Computed properties of MgAgInSn (Cm)

MgAgInSn was built from MgAgInGa (Cm) by replacing Ga by Sn.

Method
Structure relaxed by PBEsol in our DFT code. Relaxed separately: the machine-learned potential MACE-MPA-0.

Computing times, on virtual CPUs of a shared AMD EPYC server
Method | k-points | One run
PBEsol (our DFT code) | 10×10×8 | 95 s on 1 CPU
r2SCAN (our DFT code) | 10×10×8 | 2.7 min on 1 CPU
OFR2 (VASP) | 10×10×8 | not given
HSE06 (our DFT code) | 8×8×7 | 1.9 min on 4 CPUs
MACE-MPA-0 | n/a | under 1 s on 1 CPU
One run is the wall time to compute the 4-atom cell from scratch, at fixed geometry with those k-points, plus any analysis of its bands, orbitals and charges, which differs between methods.

A machine-learned potential finds that this structure, once disturbed, distorts and gains at least 5 meV per atom. The plasma energy is the unscreened one, from the bands' slopes on the Fermi surface, which was sampled on a fine grid of its own, and not on the k-mesh. It is not the plasmon's energy, which is shifted by transitions between bands. Among metals that have been measured, Drude fits to optical data mostly come within 10% of such values for simple and noble metals. They are up to about 40% lower for transition metals and their compounds, and lower still for strongly correlated ones. The mean over directions is a root mean square. The product ρλ of resistivity and mean free path follows from the Fermi surface alone, which was sampled on a fine grid of its own, and not on the k-mesh. It assumes one mean free path λ for all electrons, and gives neither ρ nor λ by itself. The smaller it is, the less resistivity a thin film's or wire's surfaces add. As a guide to real films it is rough: among metals that have been measured, fits to resistivity against thickness match it for some, and are larger for most, at times tenfold. The mean over directions is a harmonic one.

Properties
Property | Method and value
Formation energy (eV/atom) | PBEsol gives −0.063, MACE-MPA-0 gives −0.058
Volume per atom (Å³) | PBEsol gives 23.57, MACE-MPA-0 gives 24.97
Drude plasma energy (mean over directions), in eV | PBEsol gives 5.10
Resistivity times mean free path, ρλ (mean over directions), in 10⁻¹⁶ Ω m² | PBEsol gives 16.7

It has no band gap in PBEsol. It has none in HSE06 either.

Stability
At 0 K, PBEsol finds almost no stiffness against one strain.

Structure
data_MgAgInSn
_symmetry_space_group_name_H-M 'Cm'
_symmetry_Int_Tables_number 8
_cell_length_a 7.692
_cell_length_b 5.101
_cell_length_c 5.369
_cell_angle_alpha 90
_cell_angle_beta 116.48
_cell_angle_gamma 90
loop_
_atom_site_label
_atom_site_fract_x
_atom_site_fract_y
_atom_site_fract_z
Mg1 0.9847 0 0.0048
Sn1 0.7906 0 0.3763
Ag1 0.3932 0 0.2306
In1 0.24 0 0.659